Relaxed structures: In5P2As2Sb

In In5P2As2Sb, a fraction x of the As atoms was replaced by N. Every composition used one cell of 10 atoms with 2 of these sites, and the atoms and the lattice relaxed.

In5P2AsNSb (Cm), relaxed in PBEsol:
{"group": "Cm", "cell": {"a": 13.729, "b": 4.137, "c": 10.186, "beta": 120.16}, "sites": [["As", "2a", 0.2143, 0, 0.8283], ["In", "2a", 0.1098, 0.5, 0.6622], ["In", "2a", 0.1717, 0, 0.0562], ["In", "2a", 0.3197, 0.5, 0.4606], ["In", "2a", 0.423, 0, 0.8787], ["In", "2a", 0.4731, 0.5, 0.1854], ["N", "2a", 0.4933, 0.5, 0.9862], ["P", "2a", 0.2885, 0.5, 0.1923], ["P", "2a", 0.4125, 0, 0.6205], ["Sb", "2a", 0.0941, 0.5, 0.3796]]}

In5P2N2Sb (Cm), relaxed in PBEsol:
{"group": "Cm", "cell": {"a": 13.053, "b": 3.922, "c": 9.947, "beta": 119.08}, "sites": [["In", "2a", 0.018, 0, 0.8106], ["In", "2a", 0.1084, 0.5, 0.1324], ["In", "2a", 0.1722, 0, 0.547], ["In", "2a", 0.3348, 0.5, 0.9848], ["In", "2a", 0.3645, 0, 0.2879], ["N", "2a", 0.0175, 0, 0.0264], ["N", "2a", 0.2898, 0.5, 0.1742], ["P", "2a", 0.081, 0.5, 0.3706], ["P", "2a", 0.2162, 0, 0.8248], ["Sb", "2a", 0.3973, 0, 0.5912]]}
